Relaxed structures: Cd3Sn5O8

In Cd3Sn5O8, every Cd atom was replaced by Mg or Zn. Each began in the structure of Cd3Sn5O8, and the atoms and the lattice relaxed within its symmetry.

Cd3Sn5O8 (P4mm), unstable to distortion according to a learned potential, relaxed in PBE+D3(BJ):
{"group": "P4mm", "cell": {"a": 4.042, "c": 17.225}, "sites": [["Cd", "1a", 0, 0, 0.0483], ["Cd", "1a", 0, 0, 0.2931], ["Cd", "1b", 0.5, 0.5, 0.9562], ["O", "2c", 0, 0.5, 0.2428], ["O", "2c", 0, 0.5, 0.4963], ["O", "2c", 0, 0.5, 0.7607], ["O", "2c", 0, 0.5, 0.9996], ["Sn", "1a", 0, 0, 0.5614], ["Sn", "1a", 0, 0, 0.8259], ["Sn", "1b", 0.5, 0.5, 0.183], ["Sn", "1b", 0.5, 0.5, 0.4348], ["Sn", "1b", 0.5, 0.5, 0.6988]]}

Mg3Sn5O8 (P4mm), unstable to distortion according to a learned potential, relaxed in PBE+D3(BJ):
{"group": "P4mm", "cell": {"a": 3.914, "c": 17.969}, "sites": [["Mg", "1a", 0, 0, 0.2704], ["Mg", "1a", 0, 0, 0.996], ["Mg", "1b", 0.5, 0.5, 0.014], ["O", "2c", 0, 0.5, 0.0031], ["O", "2c", 0, 0.5, 0.2479], ["O", "2c", 0, 0.5, 0.4975], ["O", "2c", 0, 0.5, 0.7593], ["Sn", "1a", 0, 0, 0.562], ["Sn", "1a", 0, 0, 0.8232], ["Sn", "1b", 0.5, 0.5, 0.187], ["Sn", "1b", 0.5, 0.5, 0.435], ["Sn", "1b", 0.5, 0.5, 0.6969]]}

Zn3Sn5O8 (P4mm), unstable to distortion according to a learned potential, relaxed in PBE+D3(BJ):
{"group": "P4mm", "cell": {"a": 3.889, "c": 17.892}, "sites": [["O", "2c", 0, 0.5, 0.0038], ["O", "2c", 0, 0.5, 0.2476], ["O", "2c", 0, 0.5, 0.4973], ["O", "2c", 0, 0.5, 0.7588], ["Sn", "1a", 0, 0, 0.5629], ["Sn", "1a", 0, 0, 0.8213], ["Sn", "1b", 0.5, 0.5, 0.1866], ["Sn", "1b", 0.5, 0.5, 0.4343], ["Sn", "1b", 0.5, 0.5, 0.6936], ["Zn", "1a", 0, 0, 0.2772], ["Zn", "1a", 0, 0, 0.9777], ["Zn", "1b", 0.5, 0.5, 0.0313]]}

Zn3Sn5O8 (P4mm), held on the lattice of Cd3Sn5O8, relaxed in PBE+D3(BJ):
{"group": "P4mm", "cell": {"a": 4.042, "c": 17.225}, "sites": [["O", "2c", 0, 0.5, 0.0052], ["O", "2c", 0, 0.5, 0.2491], ["O", "2c", 0, 0.5, 0.4945], ["O", "2c", 0, 0.5, 0.7604], ["Sn", "1a", 0, 0, 0.5582], ["Sn", "1a", 0, 0, 0.8227], ["Sn", "1b", 0.5, 0.5, 0.1885], ["Sn", "1b", 0.5, 0.5, 0.4315], ["Sn", "1b", 0.5, 0.5, 0.6971], ["Zn", "1a", 0, 0, 0.2719], ["Zn", "1a", 0, 0, 0.9877], ["Zn", "1b", 0.5, 0.5, 0.0242]]}
